Crystal record: In5Ga (C2/m)

In5Ga was derived from In5Sn (C2/m) by replacing Sn by Ga.

How was it computed?
The geometry is from PBEsol (420 eV cutoff) under symmetry constraints. Values from the hybrid HSE06 follow a separate relaxation.

Computing times, on virtual CPUs of a shared Intel Xeon server
Method | k-points | One run
PBEsol | 8×8×7 | 1.7 min on 1 CPU
r2SCAN | 8×8×7 | 82 s on 1 CPU
HSE06 | 7×7×6 | 75 s on 6 CPUs
HSE12s | 7×7×6 | 2.1 min on 6 CPUs
One run is the wall time to compute the 6-atom cell from scratch, at fixed geometry with those k-points, plus any analysis of its bands, orbitals and charges, which differs between methods.

PBEsol: This metal's shear constants change too much with the k-mesh or smearing to give. The plasma energy is the unscreened one, from the bands' slopes on the Fermi surface, which was sampled on a fine grid of its own, and not on the k-mesh. It is not the plasmon's energy, which is shifted by transitions between bands. Among metals that have been measured, Drude fits to optical data mostly come within 10% of such values for simple and noble metals. They are up to about 40% lower for transition metals and their compounds, and lower still for strongly correlated ones. The mean over directions is a root mean square. The product ρλ of resistivity and mean free path follows from the Fermi surface alone, which was sampled on a fine grid of its own, and not on the k-mesh. It assumes one mean free path λ for all electrons, and gives neither ρ nor λ by itself. The smaller it is, the less resistivity a thin film's or wire's surfaces add. As a guide to real films it is rough: among metals that have been measured, fits to resistivity against thickness match it for some, and are larger for most, at times tenfold. The mean over directions is a harmonic one. HSE06 tends to make a metal's bands too wide and its moments too large, so a GGA is often nearer to measurement.

Where are the atoms?
data_In5Ga
_symmetry_space_group_name_H-M 'C2/m'
_symmetry_Int_Tables_number 12
_cell_length_a 5.91
_cell_length_b 9.402
_cell_length_c 5.786
_cell_angle_alpha 90
_cell_angle_beta 114.7
_cell_angle_gamma 90
loop_
_atom_site_label
_atom_site_fract_x
_atom_site_fract_y
_atom_site_fract_z
In1 0 0 0
In2 0 0.3362 0
In3 0 0.1696 0.5
Ga1 0 0.5 0.5

What does the calculation predict?
Formation energy (eV/atom): PBEsol gives 0.022, HSE06 gives 0.025
Volume per atom (Å³): PBEsol gives 24.34, HSE06 gives 25.41
Drude plasma energy (mean over directions), in eV: PBEsol gives 9.70
Resistivity times mean free path, ρλ (mean over directions), in 10⁻¹⁶ Ω m²: PBEsol gives 7.83

It has no band gap in PBEsol, and the states at the Fermi level are mainly In p and In s. It has none in HSE06 or HSE12s either.

What is known of its stability?
At 0 K, PBEsol finds an imaginary vibration in a supercell of 48 atoms, which may only come from too few k-points. In PBEsol it is unstable against its elements.